Pb2CdO2BrCl (P-1)

Pb2CdO2BrCl was derived from Pb2CdO2Cl2 (C2/m) by replacing 50% of the Cl by Br in an ordered pattern.

We optimised the atoms and lattice with plane-wave r2SCAN+rVV10 in our DFT code, keeping the symmetry. We then ran the hybrid HSE06 (our DFT code) on the result. For comparison we relaxed it with rVV10 (our DFT code).

Computing times, on virtual CPUs of a shared AMD EPYC server
Method | k-points | One run
r2SCAN+rVV10 (our DFT code) | 4×4×4 | 51 s on 2 CPUs
r2SCAN+rVV10 (VASP) | 4×4×4 | not given
rVV10 (our DFT code) | 4×4×4 | 72 s on 1 CPU
r2SCAN+rVV10 (our DFT code, second run) | 4×4×4 | 41 s on 2 CPUs
mTASK (VASP) | 4×4×4 | not given
B3PW91 (VASP) | 2×2×2 | not given
HSE06 (our DFT code) | 2×2×2 | 68 s on 1 CPU
One run is the wall time to compute the 14-atom cell from scratch, at fixed geometry with those k-points, plus any analysis of its bands, orbitals and charges, which differs between methods.

Spin-orbit coupling is left out of the properties listed below, though the crystal holds Pb. The formation energy's elemental references include the Br2 molecule.

data_Pb2CdO2BrCl
_symmetry_space_group_name_H-M 'P-1'
_symmetry_Int_Tables_number 2
_cell_length_a 6.459
_cell_length_b 7.076
_cell_length_c 7.683
_cell_angle_alpha 105.78
_cell_angle_beta 107.28
_cell_angle_gamma 99.69
loop_
_atom_site_label
_atom_site_fract_x
_atom_site_fract_y
_atom_site_fract_z
O1 0.6783 0.0671 0.1856
O2 0.6784 0.0663 0.6869
Br1 0.1645 0.3109 0.6195
Cl1 0.1635 0.2935 0.1139
Cd1 0.0002 0.0008 0.2441
Pb1 0.6039 0.2348 0.4602
Pb2 0.3968 0.7657 0.041

Cd has 2 Br at 2.87, 2 Cl at 2.72 to 2.73 and 2 O at 2.15 Å; Pb has 3 O at 2.30 to 2.35 Å.

Band gap (eV): r2SCAN+rVV10 gives 2.62, HSE06 gives 3.21, rVV10 gives 2.14
Formation energy (eV/atom): r2SCAN+rVV10 gives −1.398, rVV10 gives −1.330
Volume per atom (Å³): r2SCAN+rVV10 gives 22.18, rVV10 gives 23.01
Harmonic-mean electron mass (m_e): r2SCAN+rVV10 gives 0.459
Harmonic-mean hole mass (m_e): r2SCAN+rVV10 gives 1.20

In r2SCAN+rVV10 the gap is indirect; the conduction edge is mainly Pb p.

At 0 K, rVV10 finds no imaginary vibration at the zone centre.